Relaxed structures: Sr2HfSnO6

Films of Sr2HfSnO6 with (100) faces were cut to different thicknesses. Each has the bulk's composition, and bare surfaces. The in-plane lattice was held at the bulk's, and all atoms relaxed.

The (100) surface of Sr2HfSnO6 (I4/m), 5.7 Å film, relaxed in PBEsol (VASP):
20
Lattice="8.2206 0 0 0 5.6982 0 0 0 18.1" pbc="T T F"
O 0 1.452 6.61
O 4.11 4.475 6.724
Sr 2.047 0.127 7.257
Sr 6.174 0.127 7.257
Hf 0 2.719 8.032
Sn 4.11 3.079 8.077
O 0 4.766 8.094
O 2.049 2.843 8.175
O 6.171 2.843 8.175
O 4.11 1.069 8.283
O 0 1.78 9.817
O 2.061 0.006 9.925
O 6.16 0.006 9.925
O 4.11 3.781 10.006
Sn 0 5.468 10.023
Hf 4.11 0.13 10.068
Sr 2.063 2.722 10.843
Sr 6.157 2.722 10.843
O 0 4.072 11.376
O 4.11 1.397 11.49

The (100) surface of Sr2HfSnO6 (I4/m), 8.5 Å film, relaxed in PBEsol (VASP):
30
Lattice="8.2206 0 0 0 5.6982 0 0 0 20.9492" pbc="T T F"
O 4.11 4.531 6.578
O 0 0.987 6.685
Sr 2.059 5.603 7.537
Sr 6.162 5.603 7.537
Hf 0 2.608 7.715
O 2.039 2.816 7.696
O 6.182 2.816 7.696
Sn 4.11 2.946 7.72
O 4.11 1.082 8.629
O 0 4.546 8.714
O 0 1.762 9.461
O 4.11 3.933 9.483
Sn 0 0 10.475
O 2.064 0 10.475
Hf 4.11 0 10.475
O 6.157 0 10.475
Sr 2.041 2.849 10.475
Sr 6.18 2.849 10.475
O 4.11 1.765 11.466
O 0 3.937 11.489
O 0 1.152 12.235
O 4.11 4.617 12.32
Sn 4.11 2.752 13.229
Hf 0 3.091 13.234
O 2.039 2.882 13.253
O 6.182 2.882 13.253
Sr 2.059 0.095 13.412
Sr 6.162 0.095 13.412
O 0 4.711 14.264
O 4.11 1.168 14.371

The (100) surface of Sr2HfSnO6 (I4/m), 11.4 Å film, relaxed in PBEsol (VASP):
40
Lattice="8.2206 0 0 0 5.6982 0 0 0 23.7983" pbc="T T F"
O 4.11 4.542 6.56
O 0 0.963 6.704
Sr 2.062 5.593 7.533
Sr 6.159 5.593 7.533
Hf 0 2.581 7.741
O 2.036 2.821 7.695
O 6.185 2.821 7.695
Sn 4.11 2.964 7.712
O 4.11 1.112 8.621
O 0 4.517 8.722
O 0 1.739 9.49
O 4.11 3.961 9.466
O 2.06 0.012 10.47
Hf 4.11 0.047 10.453
O 6.161 0.012 10.47
Sr 2.053 2.86 10.513
Sr 6.167 2.86 10.513
Sn 0 5.632 10.461
O 4.11 1.76 11.584
O 0 3.929 11.612
O 0 1.089 12.214
O 4.11 4.618 12.187
Hf 0 2.802 13.345
O 2.051 2.837 13.328
O 6.17 2.837 13.328
Sn 4.11 2.915 13.337
Sr 2.057 5.687 13.286
Sr 6.164 5.687 13.286
O 4.11 1.11 14.309
O 0 4.586 14.333
O 4.11 4.03 15.077
O 0 1.738 15.177
O 2.075 0.029 16.104
O 6.146 0.029 16.104
Hf 4.11 0.268 16.057
Sn 0 5.583 16.086
Sr 2.048 2.954 16.266
Sr 6.172 2.954 16.266
O 4.11 1.886 17.094
O 0 4.005 17.238
